Relaxed structures: Sn3N4

Films of Sn3N4 with (0001) faces were cut to different thicknesses. Each has the bulk's composition, and bare surfaces. The in-plane lattice was held at the bulk's, and all atoms relaxed.

Sn3N4 (P63/m), relaxed in PBE (Quantum ESPRESSO):
{"group": "P6_3/m", "cell": {"a": 8.941, "c": 3.47}, "sites": [["N", "2d", "1/3", "2/3", 0.75], ["N", "6h", 0.0172, 0.3297, 0.25], ["Sn", "6h", 0.1595, 0.407, 0.75]]}

The (0001) surface of Sn3N4 (P63/m), 3.5 Å film, relaxed in PBE (Quantum ESPRESSO):
14
Lattice="8.9397 0 0 -4.4698 7.742 0 0 0 14.7357" pbc="T T F"
N 0 5.161 5.851
N 5.456 0.862 6.657
N 2.489 2.586 6.657
N 5.465 4.294 6.657
Sn 0.771 3.583 7.042
Sn -1.752 5.282 7.042
Sn 0.981 6.618 7.042
Sn 3.489 1.124 7.694
Sn 6.222 2.46 7.694
Sn 3.699 4.159 7.694
N -0.995 3.448 8.078
N 1.981 5.156 8.078
N -0.986 6.88 8.078
N 4.47 2.581 8.885

The (0001) surface of Sn3N4 (P63/m), 5.2 Å film, relaxed in PBE (Quantum ESPRESSO):
21
Lattice="8.9397 0 0 -4.4698 7.742 0 0 0 16.4713" pbc="T T F"
N 0 5.161 5.889
N 6.367 0.604 6.408
N 1.809 1.926 6.408
N 5.234 5.212 6.408
Sn 0.35 3.219 6.648
Sn -1.857 5.829 6.648
Sn 1.507 6.436 6.648
Sn 2.71 1.463 8.236
Sn 6.318 1.616 8.236
N 4.47 2.581 8.236
N -1.113 3.225 8.236
Sn 4.382 4.664 8.236
N 2.234 5.165 8.236
N -1.12 7.094 8.236
Sn 0.35 3.219 9.823
Sn -1.857 5.829 9.823
Sn 1.507 6.436 9.823
N 6.367 0.604 10.064
N 1.809 1.926 10.064
N 5.234 5.212 10.064
N 0 5.161 10.582

The (0001) surface of Sn3N4 (P63/m), 6.9 Å film, relaxed in PBE (Quantum ESPRESSO):
28
Lattice="8.9397 0 0 -4.4698 7.742 0 0 0 18.207" pbc="T T F"
N 0 5.161 6.116
N 5.849 0.298 6.381
N 1.804 2.528 6.381
N 5.757 4.916 6.381
Sn -0.036 3.178 6.706
Sn 1.736 6.122 6.706
Sn -1.7 6.184 6.706
Sn 6.089 1.335 8.116
Sn 2.581 1.801 8.116
Sn 4.739 4.606 8.116
N -1.203 2.593 8.269
N 2.826 5.404 8.269
N -1.623 7.487 8.269
N 4.47 2.581 8.439
N 0 5.161 9.768
N 6.092 0.255 9.938
N 1.644 2.338 9.938
N 5.673 5.149 9.938
Sn -0.269 3.136 10.091
Sn 1.888 5.941 10.091
Sn -1.619 6.407 10.091
Sn 2.734 1.62 11.501
Sn 6.169 1.558 11.501
Sn 4.506 4.564 11.501
N -1.287 2.826 11.826
N 2.666 5.214 11.826
N -1.379 7.444 11.826
N 4.47 2.581 12.091

The (0001) surface of Sn3N4 (P63/m), 8.7 Å film, relaxed in PBE (Quantum ESPRESSO):
35
Lattice="8.9397 0 0 -4.4698 7.742 0 0 0 19.9426" pbc="T T F"
N 0 5.161 6.119
N 6.06 0.327 6.37
N 1.723 2.331 6.37
N 5.627 5.084 6.37
Sn -0.048 3.152 6.658
Sn 1.764 6.124 6.658
Sn -1.716 6.207 6.658
Sn 6.088 1.321 8.164
Sn 2.57 1.809 8.164
N -1.34 2.79 8.223
Sn 4.752 4.612 8.164
N 2.724 5.187 8.223
N -1.384 7.508 8.223
N 4.47 2.581 8.277
N 6.341 0.293 9.971
N 1.553 2.104 9.971
Sn -0.255 3.103 9.971
N 0 5.161 9.971
N 5.516 5.345 9.971
Sn 1.91 5.97 9.971
Sn -1.655 6.411 9.971
N 4.47 2.581 11.666
N -1.34 2.79 11.719
N 2.724 5.187 11.719
N -1.384 7.508 11.719
Sn 6.088 1.321 11.779
Sn 2.57 1.809 11.779
Sn 4.752 4.612 11.779
Sn -0.048 3.152 13.285
Sn 1.764 6.124 13.285
Sn -1.716 6.207 13.285
N 6.06 0.327 13.572
N 1.723 2.331 13.572
N 5.627 5.084 13.572
N 0 5.161 13.824
